Relaxed structures: PbCdSSe

In PbCdSSe, every Cd atom was replaced by Zn or Hg. Each began in the structure of PbCdSSe, and the atoms and the lattice relaxed within its symmetry.

PbCdSSe (P4/mmm), unstable to distortion according to a learned potential, relaxed in PBEsol (GPAW):
{"group": "P4/mmm", "cell": {"a": 4.052, "c": 5.83}, "sites": [["Cd", "1a", 0, 0, 0], ["Pb", "1d", 0.5, 0.5, 0.5], ["S", "1b", 0, 0, 0.5], ["Se", "1c", 0.5, 0.5, 0]]}

PbHgSSe (P4/mmm), held on the lattice of PbCdSSe, relaxed in PBEsol (GPAW):
{"group": "P4/mmm", "cell": {"a": 4.052, "c": 5.83}, "sites": [["Hg", "1a", 0, 0, 0], ["Pb", "1d", 0.5, 0.5, 0.5], ["S", "1b", 0, 0, 0.5], ["Se", "1c", 0.5, 0.5, 0]]}
